Relaxed structures: TiCu2Al

Biaxial strain was applied to TiCu2Al in the (0001) plane. Positive strain is tensile. Indices refer to the conventional cell of the ordered crystal (P63/mmc). The atoms and the rest of the lattice relaxed, so that the only stress is the imposed one.

TiCu2Al (P63/mmc), relaxed in PBEsol (VASP):
{"group": "P6_3/mmc", "cell": {"a": 4.097, "c": 7.55}, "sites": [["Al", "2a", 0, 0, 0], ["Cu", "4f", "1/3", "2/3", 0.5889], ["Ti", "2c", "1/3", "2/3", 0.25]]}

TiCu2Al (P63/mmc), relaxed in r2SCAN-L (VASP):
{"group": "P6_3/mmc", "cell": {"a": 4.115, "c": 7.64}, "sites": [["Al", "2a", 0, 0, 0], ["Cu", "4f", "1/3", "2/3", 0.5891], ["Ti", "2c", "1/3", "2/3", 0.25]]}

TiCu2Al (P63/mmc), -1.5% biaxial strain in the (0001) plane, relaxed in r2SCAN (VASP):
{"group": "P6_3/mmc", "cell": {"a": 4.046, "c": 7.665}, "sites": [["Al", "2a", 0, 0, 0], ["Cu", "4f", "1/3", "2/3", 0.5894], ["Ti", "2c", "1/3", "2/3", 0.25]]}

TiCu2Al (P63/mmc), -1.5% biaxial strain in the (0001) plane, relaxed in PBEsol (VASP):
{"group": "P6_3/mmc", "cell": {"a": 4.035, "c": 7.616}, "sites": [["Al", "2a", 0, 0, 0], ["Cu", "4f", "1/3", "2/3", 0.5897], ["Ti", "2c", "1/3", "2/3", 0.25]]}

TiCu2Al (P63/mmc), -1.5% biaxial strain in the (0001) plane, relaxed in r2SCAN-L (VASP):
{"group": "P6_3/mmc", "cell": {"a": 4.053, "c": 7.71}, "sites": [["Al", "2a", 0, 0, 0], ["Cu", "4f", "1/3", "2/3", 0.5898], ["Ti", "2c", "1/3", "2/3", 0.25]]}

TiCu2Al (P63/mmc), -0.75% biaxial strain in the (0001) plane, relaxed in r2SCAN (VASP):
{"group": "P6_3/mmc", "cell": {"a": 4.077, "c": 7.628}, "sites": [["Al", "2a", 0, 0, 0], ["Cu", "4f", "1/3", "2/3", 0.589], ["Ti", "2c", "1/3", "2/3", 0.25]]}

TiCu2Al (P63/mmc), -0.75% biaxial strain in the (0001) plane, relaxed in PBEsol (VASP):
{"group": "P6_3/mmc", "cell": {"a": 4.066, "c": 7.581}, "sites": [["Al", "2a", 0, 0, 0], ["Cu", "4f", "1/3", "2/3", 0.5893], ["Ti", "2c", "1/3", "2/3", 0.25]]}

TiCu2Al (P63/mmc), -0.75% biaxial strain in the (0001) plane, relaxed in r2SCAN-L (VASP):
{"group": "P6_3/mmc", "cell": {"a": 4.084, "c": 7.673}, "sites": [["Al", "2a", 0, 0, 0], ["Cu", "4f", "1/3", "2/3", 0.5894], ["Ti", "2c", "1/3", "2/3", 0.25]]}

TiCu2Al (P63/mmc), +0.75% biaxial strain in the (0001) plane, relaxed in r2SCAN (VASP):
{"group": "P6_3/mmc", "cell": {"a": 4.139, "c": 7.567}, "sites": [["Al", "2a", 0, 0, 0], ["Cu", "4f", "1/3", "2/3", 0.5885], ["Ti", "2c", "1/3", "2/3", 0.25]]}

TiCu2Al (P63/mmc), +0.75% biaxial strain in the (0001) plane, relaxed in PBEsol (VASP):
{"group": "P6_3/mmc", "cell": {"a": 4.127, "c": 7.522}, "sites": [["Al", "2a", 0, 0, 0], ["Cu", "4f", "1/3", "2/3", 0.5887], ["Ti", "2c", "1/3", "2/3", 0.25]]}

TiCu2Al (P63/mmc), +0.75% biaxial strain in the (0001) plane, relaxed in r2SCAN-L (VASP):
{"group": "P6_3/mmc", "cell": {"a": 4.146, "c": 7.61}, "sites": [["Al", "2a", 0, 0, 0], ["Cu", "4f", "1/3", "2/3", 0.5889], ["Ti", "2c", "1/3", "2/3", 0.25]]}

TiCu2Al (P63/mmc), +1.5% biaxial strain in the (0001) plane, relaxed in r2SCAN (VASP):
{"group": "P6_3/mmc", "cell": {"a": 4.17, "c": 7.542}, "sites": [["Al", "2a", 0, 0, 0], ["Cu", "4f", "1/3", "2/3", 0.5883], ["Ti", "2c", "1/3", "2/3", 0.25]]}

TiCu2Al (P63/mmc), +1.5% biaxial strain in the (0001) plane, relaxed in PBEsol (VASP):
{"group": "P6_3/mmc", "cell": {"a": 4.158, "c": 7.497}, "sites": [["Al", "2a", 0, 0, 0], ["Cu", "4f", "1/3", "2/3", 0.5884], ["Ti", "2c", "1/3", "2/3", 0.25]]}

TiCu2Al (P63/mmc), +1.5% biaxial strain in the (0001) plane, relaxed in r2SCAN-L (VASP):
{"group": "P6_3/mmc", "cell": {"a": 4.177, "c": 7.581}, "sites": [["Al", "2a", 0, 0, 0], ["Cu", "4f", "1/3", "2/3", 0.5887], ["Ti", "2c", "1/3", "2/3", 0.25]]}

TiCu2Al (P63/mmc), +1.5% biaxial strain in the (0001) plane, other dimensions held, relaxed in r2SCAN (VASP):
{"group": "P6_3/mmc", "cell": {"a": 4.17, "c": 7.596}, "sites": [["Al", "2a", 0, 0, 0], ["Cu", "4f", "1/3", "2/3", 0.5884], ["Ti", "2c", "1/3", "2/3", 0.25]]}

TiCu2Al (P63/mmc), +1.5% biaxial strain in the (0001) plane, other dimensions held, relaxed in PBEsol (VASP):
{"group": "P6_3/mmc", "cell": {"a": 4.158, "c": 7.55}, "sites": [["Al", "2a", 0, 0, 0], ["Cu", "4f", "1/3", "2/3", 0.5886], ["Ti", "2c", "1/3", "2/3", 0.25]]}
